Relaxed structures: Al2AsSb

A uniaxial stress strained Al2AsSb along [11-20]. Positive strain is tensile. Indices refer to the conventional cell of the ordered crystal (R3m). The atoms and the rest of the lattice relaxed, so that the only stress is the imposed one.

Al2AsSb (R3m), relaxed in r2SCAN (VASP):
{"group": "R3m", "cell": {"a": 4.192, "c": 20.595}, "sites": [["Al", "3a", 0, 0, 0.5057], ["Al", "3a", 0, 0, 0.9947], ["As", "3a", 0, 0, 0.6253], ["Sb", "3a", 0, 0, 0.1242]]}

Al2AsSb (R3m), relaxed in LAK (VASP):
{"group": "R3m", "cell": {"a": 4.242, "c": 20.842}, "sites": [["Al", "3a", 0, 0, 0.0052], ["Al", "3a", 0, 0, 0.4944], ["As", "3a", 0, 0, 0.3749], ["Sb", "3a", 0, 0, 0.8755]]}

Al2AsSb (R3m), -1% uniaxial strain along [11-20], relaxed in r2SCAN (VASP):
{"group": "Cm", "cell": {"a": 7.283, "b": 4.15, "c": 7.302, "beta": 109.65}, "sites": [["Al", "2a", 0.0054, 0, 0.0155], ["Al", "2a", 0.4949, 0, 0.4825], ["As", "2a", 0.3742, 0, 0.1243], ["Sb", "2a", 0.3755, 0.5, 0.6277]]}

Al2AsSb (R3m), -1% uniaxial strain along [11-20], relaxed in PBEsol (VASP):
{"group": "Cm", "cell": {"a": 7.278, "b": 4.146, "c": 7.295, "beta": 109.66}, "sites": [["Al", "2a", 0.0054, 0, 0.0156], ["Al", "2a", 0.495, 0, 0.4825], ["As", "2a", 0.374, 0, 0.1237], ["Sb", "2a", 0.3756, 0.5, 0.6281]]}

Al2AsSb (R3m), -0.5% uniaxial strain along [11-20], relaxed in r2SCAN (VASP):
{"group": "Cm", "cell": {"a": 7.272, "b": 4.171, "c": 7.291, "beta": 109.54}, "sites": [["Al", "2a", 0.0053, 0, 0.0156], ["Al", "2a", 0.4946, 0, 0.4827], ["As", "2a", 0.3744, 0, 0.1241], ["Sb", "2a", 0.3757, 0.5, 0.6275]]}

Al2AsSb (R3m), -0.5% uniaxial strain along [11-20], relaxed in PBEsol (VASP):
{"group": "Cm", "cell": {"a": 7.266, "b": 4.167, "c": 7.283, "beta": 109.54}, "sites": [["Al", "2a", 0.0054, 0, 0.0157], ["Al", "2a", 0.4946, 0, 0.4828], ["As", "2a", 0.3742, 0, 0.1236], ["Sb", "2a", 0.3758, 0.5, 0.6279]]}

Al2AsSb (R3m), +0.5% uniaxial strain along [11-20], relaxed in r2SCAN (VASP):
{"group": "Cm", "cell": {"a": 7.25, "b": 4.213, "c": 7.268, "beta": 109.31}, "sites": [["Al", "2a", 0.0052, 0, 0.0159], ["Al", "2a", 0.494, 0, 0.4832], ["As", "2a", 0.3749, 0, 0.1239], ["Sb", "2a", 0.3759, 0.5, 0.627]]}

Al2AsSb (R3m), +0.5% uniaxial strain along [11-20], relaxed in PBEsol (VASP):
{"group": "Cm", "cell": {"a": 7.243, "b": 4.209, "c": 7.259, "beta": 109.3}, "sites": [["Al", "2a", 0.0053, 0, 0.0161], ["Al", "2a", 0.494, 0, 0.4832], ["As", "2a", 0.3747, 0, 0.1233], ["Sb", "2a", 0.376, 0.5, 0.6274]]}

Al2AsSb (R3m), +1% uniaxial strain along [11-20], relaxed in r2SCAN (VASP):
{"group": "Cm", "cell": {"a": 7.239, "b": 4.234, "c": 7.256, "beta": 109.19}, "sites": [["Al", "2a", 0.0052, 0, 0.016], ["Al", "2a", 0.4937, 0, 0.4834], ["As", "2a", 0.3751, 0, 0.1238], ["Sb", "2a", 0.376, 0.5, 0.6268]]}

Al2AsSb (R3m), +1% uniaxial strain along [11-20], relaxed in PBEsol (VASP):
{"group": "Cm", "cell": {"a": 7.231, "b": 4.23, "c": 7.246, "beta": 109.18}, "sites": [["Al", "2a", 0.0052, 0, 0.0162], ["Al", "2a", 0.4937, 0, 0.4835], ["As", "2a", 0.375, 0, 0.1232], ["Sb", "2a", 0.3761, 0.5, 0.6271]]}

Al2AsSb (R3m), +1% uniaxial strain along [11-20], relaxed in LAK (VASP):
{"group": "Cm", "cell": {"a": 7.328, "b": 4.285, "c": 7.346, "beta": 109.21}, "sites": [["Al", "2a", 0.0051, 0, 0.0157], ["Al", "2a", 0.4939, 0, 0.4836], ["As", "2a", 0.3753, 0, 0.1246], ["Sb", "2a", 0.3758, 0.5, 0.6261]]}

Al2AsSb (R3m), +1% uniaxial strain along [11-20], other dimensions held, relaxed in r2SCAN (VASP):
{"group": "Cm", "cell": {"a": 7.261, "b": 4.234, "c": 7.279, "beta": 109.42}, "sites": [["Al", "2a", 0.005, 0, 0.0159], ["Al", "2a", 0.4939, 0, 0.4835], ["As", "2a", 0.375, 0, 0.1239], ["Sb", "2a", 0.3761, 0.5, 0.6267]]}

Al2AsSb (R3m), +1% uniaxial strain along [11-20], other dimensions held, relaxed in PBEsol (VASP):
{"group": "Cm", "cell": {"a": 7.254, "b": 4.23, "c": 7.271, "beta": 109.43}, "sites": [["Al", "2a", 0.0051, 0, 0.0161], ["Al", "2a", 0.4939, 0, 0.4835], ["As", "2a", 0.3749, 0, 0.1233], ["Sb", "2a", 0.3762, 0.5, 0.6271]]}
